Monoclinic Nb2ReS3Se3 from first principles

Nb2ReS3Se3 was modelled from Mo2ReS3Se3 (Cm; itself made from MoS2 by substitution) by replacing Mo by Hf, then replacing Hf by Nb.

How was it computed?
We optimised the atoms and lattice with plane-wave r2SCAN+rVV10 in our DFT code, keeping the symmetry. We then ran the hybrid HSE06 (our DFT code) and the hybrid HSEsol (our DFT code) on the result. For comparison we relaxed it with rVV10 (our DFT code).

Computing times, on virtual CPUs of a shared AMD EPYC server
Method | k-points | One run
r2SCAN+rVV10 (our DFT code) | 9×9×9 | 2.9 min on 2 CPUs
r2SCAN+rVV10 (VASP) | 9×9×9 | not given
rVV10 (our DFT code) | 9×9×9 | 1.9 min on 2 CPUs
r2SCAN+SOC (our DFT code) | 9×9×9 | 3.6 min on 6 CPUs
HSEsol (our DFT code) | 9×9×9 | 1.9 min on 16 CPUs
HSE06 (our DFT code) | 9×9×9 | 2.1 min on 16 CPUs
One run is the wall time to compute the 9-atom cell from scratch, at fixed geometry with those k-points, plus any analysis of its bands, orbitals and charges, which differs between methods.

The formation energy's elemental references include the S8 molecule. HSE06 tends to make a metal's bands too wide and its moments too large, so a GGA is often nearer to measurement. HSEsol tends to make a metal's bands too wide and its moments too large, so a GGA is often nearer to measurement. HSEsol is HSE06's screened hybrid on PBEsol in place of PBE. The density of states is a broadened average over interpolated bands, and can be 20% or more from the value at the Fermi level itself.

Where are the atoms?
The crystal is monoclinic (Cm). Its primitive cell in POSCAR format:
Nb2ReS3Se3
1.0
0.8661 -3.2108 0
5.728 3.2674 -0.0844
0.8379 1.9482 8.5253
S Se Nb Re
3 3 2 1
Direct
0.8915 0.2524 0.5306
0.6693 0.7577 0.5809
0.5518 0.2327 0.8709
0.2276 0.2675 0.1877
0.992 0.7373 0.2466
0.3285 0.7385 0.9184
0.6687 0.0041 0.3333
0.3348 0.0045 0.665
0.9999 0.9993 0.0006

What does the calculation predict?
Property | r2SCAN+rVV10 | HSE06 | rVV10 | HSEsol
Formation energy (eV/atom) | −0.996 | n/a | −0.850 | n/a
Volume per atom (Å³) | 20.14 | n/a | 20.72 | n/a
Density of states at E_F (states/eV per atom) | 0.37 | 0.29 | 0.42 | 0.29

It has no band gap in r2SCAN+rVV10, and the states at the Fermi level are mainly Nb d. It has none in HSEsol or HSE06 either.